Computed properties of Hf2NiCu (Amm2)

The starting structure is that of ZrNi (Cmcm), with Zr replaced by Hf and half of the Ni replaced by Cu in one ordered arrangement.

Method
The geometry is from PBEsol (Quantum ESPRESSO, 45 Ry cutoff) under symmetry constraints. Values from the machine-learned potential PET-OMat-S follow a separate relaxation.

Computing times, on virtual CPUs of a shared server
Method | k-points | One run
PBEsol (Quantum ESPRESSO) | 9×11×11 | 2.7 min on 8 CPUs
revTPSS (VASP) | 9×11×11 | not given
PET-OMat-S | n/a | under 1 s on 1 CPU
One run is the wall time to compute the 4-atom cell from scratch, at fixed geometry with those k-points, plus any analysis of its bands, orbitals and charges, which differs between methods.

The properties listed below are for a state with no moment on Ni. The Fermi velocity is from interpolated bands, which at times puts it 10 to 20% too low. The density of states is a broadened average over interpolated bands, and can be 20% or more from the value at the Fermi level itself. The k-mesh alone can make changes of about 3% in the density of states, so its trend here is hardly resolved.

Structure
Orthorhombic, Amm2 (No. 38), with a = 4.066 Å, b = 3.225 Å, c = 9.814 Å
Ni 2b (1/2, 0, 0.079)
Cu 2a (0, 0, 0.922)
Hf 2a (0, 0, 0.643), 2b (1/2, 0, 0.355)

Properties
Formation energy (eV/atom): PBEsol gives −0.314, PET-OMat-S gives −0.309
Volume per atom (Å³): PBEsol gives 16.09, PET-OMat-S gives 16.64
Bulk modulus (GPa): PET-OMat-S gives 136
Density of states at E_F (states/eV per atom): PBEsol gives 0.97
Mean Fermi velocity (10⁵ m/s): PBEsol gives 2.2

It has no band gap in PBEsol.

Stability
At 0 K, PET-OMat-S finds no imaginary vibration in a supercell of 64 atoms.